Relaxed structures: CeCuGe

Biaxial strain was applied to CeCuGe in the (0001) plane. Positive strain is tensile. The atoms and the rest of the lattice relaxed, so that the only stress is the imposed one.

CeCuGe (P63/mmc), spin-polarized, relaxed in AM05 (VASP):
{"group": "P6_3/mmc", "cell": {"a": 4.221, "c": 7.605}, "sites": [["Ce", "2a", 0, 0, 0], ["Cu", "2c", "1/3", "2/3", 0.25], ["Ge", "2d", "1/3", "2/3", 0.75]]}

CeCuGe (P63/mmc), -1.6% biaxial strain in the (0001) plane, spin-polarized, relaxed in PBEsol (our DFT code):
{"group": "P6_3/mmc", "cell": {"a": 4.133, "c": 7.911}, "sites": [["Ce", "2a", 0, 0, 0], ["Cu", "2c", "1/3", "2/3", 0.25], ["Ge", "2d", "1/3", "2/3", 0.75]]}

CeCuGe (P63/mmc), -1.6% biaxial strain in the (0001) plane, spin-polarized, relaxed in AM05 (VASP):
{"group": "P6_3/mmc", "cell": {"a": 4.154, "c": 7.823}, "sites": [["Ce", "2a", 0, 0, 0], ["Cu", "2c", "1/3", "2/3", 0.25], ["Ge", "2d", "1/3", "2/3", 0.75]]}

CeCuGe (P63/mmc), -1.6% biaxial strain in the (0001) plane, spin-polarized, relaxed in r2SCAN (our DFT code):
{"group": "P6_3/mmc", "cell": {"a": 4.194, "c": 8.203}, "sites": [["Ce", "2a", 0, 0, 0], ["Cu", "2c", "1/3", "2/3", 0.25], ["Ge", "2d", "1/3", "2/3", 0.75]]}

CeCuGe (P63/mmc), -1.6% biaxial strain in the (0001) plane, spin-polarized, relaxed in HSE06 (our DFT code):
{"group": "P6_3/mmc", "cell": {"a": 4.255, "c": 8.079}, "sites": [["Ce", "2a", 0, 0, 0], ["Cu", "2c", "1/3", "2/3", 0.25], ["Ge", "2d", "1/3", "2/3", 0.75]]}

CeCuGe (P63/mmc), -0.8% biaxial strain in the (0001) plane, spin-polarized, relaxed in PBEsol (our DFT code):
{"group": "P6_3/mmc", "cell": {"a": 4.166, "c": 7.818}, "sites": [["Ce", "2a", 0, 0, 0], ["Cu", "2c", "1/3", "2/3", 0.25], ["Ge", "2d", "1/3", "2/3", 0.75]]}

CeCuGe (P63/mmc), -0.8% biaxial strain in the (0001) plane, spin-polarized, relaxed in AM05 (VASP):
{"group": "P6_3/mmc", "cell": {"a": 4.187, "c": 7.715}, "sites": [["Ce", "2a", 0, 0, 0], ["Cu", "2c", "1/3", "2/3", 0.25], ["Ge", "2d", "1/3", "2/3", 0.75]]}

CeCuGe (P63/mmc), -0.8% biaxial strain in the (0001) plane, spin-polarized, relaxed in r2SCAN (our DFT code):
{"group": "P6_3/mmc", "cell": {"a": 4.228, "c": 8.14}, "sites": [["Ce", "2a", 0, 0, 0], ["Cu", "2c", "1/3", "2/3", 0.25], ["Ge", "2d", "1/3", "2/3", 0.75]]}

CeCuGe (P63/mmc), -0.8% biaxial strain in the (0001) plane, spin-polarized, relaxed in HSE06 (our DFT code):
{"group": "P6_3/mmc", "cell": {"a": 4.29, "c": 8.028}, "sites": [["Ce", "2a", 0, 0, 0], ["Cu", "2c", "1/3", "2/3", 0.25], ["Ge", "2d", "1/3", "2/3", 0.75]]}

CeCuGe (P63/mmc), +0.8% biaxial strain in the (0001) plane, spin-polarized, relaxed in PBEsol (our DFT code):
{"group": "P6_3/mmc", "cell": {"a": 4.234, "c": 7.606}, "sites": [["Ce", "2a", 0, 0, 0], ["Cu", "2c", "1/3", "2/3", 0.25], ["Ge", "2d", "1/3", "2/3", 0.75]]}

CeCuGe (P63/mmc), +0.8% biaxial strain in the (0001) plane, spin-polarized, relaxed in AM05 (VASP):
{"group": "P6_3/mmc", "cell": {"a": 4.255, "c": 7.502}, "sites": [["Ce", "2a", 0, 0, 0], ["Cu", "2c", "1/3", "2/3", 0.25], ["Ge", "2d", "1/3", "2/3", 0.75]]}

CeCuGe (P63/mmc), +0.8% biaxial strain in the (0001) plane, spin-polarized, relaxed in HSE06 (our DFT code):
{"group": "P6_3/mmc", "cell": {"a": 4.359, "c": 7.929}, "sites": [["Ce", "2a", 0, 0, 0], ["Cu", "2c", "1/3", "2/3", 0.25], ["Ge", "2d", "1/3", "2/3", 0.75]]}

CeCuGe (P63/mmc), +1.6% biaxial strain in the (0001) plane, spin-polarized, relaxed in PBEsol (our DFT code):
{"group": "P6_3/mmc", "cell": {"a": 4.267, "c": 7.511}, "sites": [["Ce", "2a", 0, 0, 0], ["Cu", "2c", "1/3", "2/3", 0.25], ["Ge", "2d", "1/3", "2/3", 0.75]]}

CeCuGe (P63/mmc), +1.6% biaxial strain in the (0001) plane, spin-polarized, relaxed in AM05 (VASP):
{"group": "P6_3/mmc", "cell": {"a": 4.289, "c": 7.405}, "sites": [["Ce", "2a", 0, 0, 0], ["Cu", "2c", "1/3", "2/3", 0.25], ["Ge", "2d", "1/3", "2/3", 0.75]]}

CeCuGe (P63/mmc), +1.6% biaxial strain in the (0001) plane, spin-polarized, relaxed in r2SCAN (our DFT code) (doubtful: the run may have ended in a false, metastable or unconverged electronic or spin state):
{"group": "P6_3/mmc", "cell": {"a": 4.331, "c": 7.885}, "sites": [["Ce", "2a", 0, 0, 0], ["Cu", "2c", "1/3", "2/3", 0.25], ["Ge", "2d", "1/3", "2/3", 0.75]]}

CeCuGe (P63/mmc), +1.6% biaxial strain in the (0001) plane, spin-polarized, relaxed in HSE06 (our DFT code):
{"group": "P6_3/mmc", "cell": {"a": 4.393, "c": 7.878}, "sites": [["Ce", "2a", 0, 0, 0], ["Cu", "2c", "1/3", "2/3", 0.25], ["Ge", "2d", "1/3", "2/3", 0.75]]}

CeCuGe (P63/mmc), +1.6% biaxial strain in the (0001) plane, other dimensions held, spin-polarized, relaxed in PBEsol (our DFT code):
{"group": "P6_3/mmc", "cell": {"a": 4.267, "c": 7.712}, "sites": [["Ce", "2a", 0, 0, 0], ["Cu", "2c", "1/3", "2/3", 0.25], ["Ge", "2d", "1/3", "2/3", 0.75]]}

CeCuGe (P63/mmc), +1.6% biaxial strain in the (0001) plane, other dimensions held, spin-polarized, relaxed in AM05 (VASP):
{"group": "P6_3/mmc", "cell": {"a": 4.289, "c": 7.605}, "sites": [["Ce", "2a", 0, 0, 0], ["Cu", "2c", "1/3", "2/3", 0.25], ["Ge", "2d", "1/3", "2/3", 0.75]]}

CeCuGe (P63/mmc), +1.6% biaxial strain in the (0001) plane, other dimensions held, spin-polarized, relaxed in r2SCAN (our DFT code):
{"group": "P6_3/mmc", "cell": {"a": 4.331, "c": 8.077}, "sites": [["Ce", "2a", 0, 0, 0], ["Cu", "2c", "1/3", "2/3", 0.25], ["Ge", "2d", "1/3", "2/3", 0.75]]}

CeCuGe (P63/mmc), +1.6% biaxial strain in the (0001) plane, other dimensions held, spin-polarized, relaxed in HSE06 (our DFT code):
{"group": "P6_3/mmc", "cell": {"a": 4.393, "c": 7.978}, "sites": [["Ce", "2a", 0, 0, 0], ["Cu", "2c", "1/3", "2/3", 0.25], ["Ge", "2d", "1/3", "2/3", 0.75]]}
